Crystal record: SrThF6 (R-3)

SrThF6 was modelled from SrThCl6 (R-3) by replacing Cl by F.

Method
Structure relaxed by r2SCAN in our DFT code. Relaxed separately: the hybrid HSE06 (our DFT code) and PBEsol (our DFT code).

Computing times, on virtual CPUs of a shared AMD EPYC server
Method | k-points | One run
r2SCAN (our DFT code) | 5×5×5 | 47 s on 1 CPU
PBEsol (our DFT code) | 5×5×5 | 20 s on 1 CPU
revTPSS (VASP) | 5×5×5 | not given
HSE06 (our DFT code) | 5×5×5 | 52 s on 2 CPUs
r2SCAN0 (VASP) | 3×3×3 | not given
One run is the wall time to compute the 8-atom cell from scratch, at fixed geometry with those k-points, plus any analysis of its bands, orbitals and charges, which differs between methods. Semilocal runs correct the energies, forces and stresses of r2SCAN0 (VASP) for a coarse k-mesh, and a single run's time leaves them out.

An atom moved by 1.1 Å as the cell relaxed, so its bonds may not be those that it was built with. The relaxed crystal lies within 0.1 Å of the higher symmetry Fm-3m. In a test of crystals so near a higher symmetry, about one in twenty had stopped over 1 meV per atom short of its minimum. Spin-orbit coupling is left out of the properties listed below, though the crystal holds Th.

Structure
The crystal is trigonal (R-3). Its primitive cell in extended XYZ format, in Å:
8
Lattice="3.2919 -5.3757 -1.9006 0 -5.3757 3.8012 -3.2919 -5.3757 -1.9006" pbc="T T T"
F 1.577 -6.771 -0.923
F -1.577 -9.356 0.923
F -1.588 -6.771 -0.904
F 1.588 -9.356 0.904
F 0.011 -6.771 1.827
F -0.011 -9.356 -1.827
Sr 0 0 0
Th 0 -8.064 0

Sr has 6 F at 2.42 Å; Th has 6 F at 2.24 Å.

Properties
Band gap (eV): r2SCAN gives 7.58, HSE06 gives 8.67, PBEsol gives 6.92
Formation energy (eV/atom): r2SCAN gives −4.258, HSE06 gives −4.186, PBEsol gives −3.997
Volume per atom (Å³): r2SCAN gives 25.22, HSE06 gives 25.24, PBEsol gives 24.81
Mean static permittivity: PBEsol gives 5.1
Bulk modulus (GPa): PBEsol gives 46
Harmonic-mean electron mass (m_e): r2SCAN gives 0.668, PBEsol gives 0.662

In r2SCAN the gap is indirect; the valence edge is mainly F p; the conduction edge is mainly Sr s and Th s.

Stability
At 0 K, r2SCAN finds no imaginary vibration at the zone centre.